Relaxed structures: HgZn2SeTe2

In HgZn2SeTe2, a fraction x of the Hg atoms was replaced by Cd. Every composition used one cell of 12 atoms with 2 of these sites, and the atoms and the lattice relaxed.

CdHgZn4Se2Te4 (C2), relaxed in PBEsol:
{"group": "C2", "cell": {"a": 6.062, "b": 18.28, "c": 6.062, "beta": 90.4}, "sites": [["Cd", "2a", 0, 0.4893, 0], ["Hg", "2b", 0, 0.9946, 0.5], ["Se", "4c", 0.2488, 0.9068, 0.2508], ["Te", "4c", 0.2458, 0.5893, 0.246], ["Te", "4c", 0.2494, 0.2543, 0.2501], ["Zn", "2a", 0, 0.1709, 0], ["Zn", "2a", 0, 0.8363, 0], ["Zn", "2b", 0, 0.3368, 0.5], ["Zn", "2b", 0, 0.6712, 0.5]]}

CdHgZn4Se2Te4 (C2), relaxed in r2SCAN:
{"group": "C2", "cell": {"a": 6.109, "b": 18.44, "c": 6.109, "beta": 90.42}, "sites": [["Cd", "2a", 0, 0.4891, 0], ["Hg", "2b", 0, 0.9948, 0.5], ["Se", "4c", 0.249, 0.9066, 0.2507], ["Te", "4c", 0.2458, 0.5894, 0.246], ["Te", "4c", 0.2495, 0.2544, 0.2501], ["Zn", "2a", 0, 0.1711, 0], ["Zn", "2a", 0, 0.8363, 0], ["Zn", "2b", 0, 0.3366, 0.5], ["Zn", "2b", 0, 0.6713, 0.5]]}

CdZn2SeTe2 (Imm2), relaxed in HSE06:
{"group": "Imm2", "cell": {"a": 4.322, "b": 4.351, "c": 18.479}, "sites": [["Cd", "2a", 0, 0, 0.5084], ["Se", "2b", 0, 0.5, 0.5921], ["Te", "2b", 0, 0.5, 0.2456], ["Te", "2b", 0, 0.5, 0.9115], ["Zn", "2a", 0, 0, 0.1632], ["Zn", "2a", 0, 0, 0.8293]]}

CdZn2SeTe2 (Imm2), relaxed in PBEsol:
{"group": "Imm2", "cell": {"a": 4.269, "b": 4.299, "c": 18.258}, "sites": [["Cd", "2b", 0, 0.5, 0.5085], ["Se", "2a", 0, 0, 0.5925], ["Te", "2a", 0, 0, 0.2456], ["Te", "2a", 0, 0, 0.911], ["Zn", "2b", 0, 0.5, 0.1633], ["Zn", "2b", 0, 0.5, 0.8291]]}

CdZn2SeTe2 (Imm2), relaxed in r2SCAN:
{"group": "Imm2", "cell": {"a": 4.302, "b": 4.333, "c": 18.416}, "sites": [["Cd", "2b", 0, 0.5, 0.5086], ["Se", "2a", 0, 0, 0.5927], ["Te", "2a", 0, 0, 0.2455], ["Te", "2a", 0, 0, 0.9109], ["Zn", "2b", 0, 0.5, 0.1634], ["Zn", "2b", 0, 0.5, 0.8289]]}
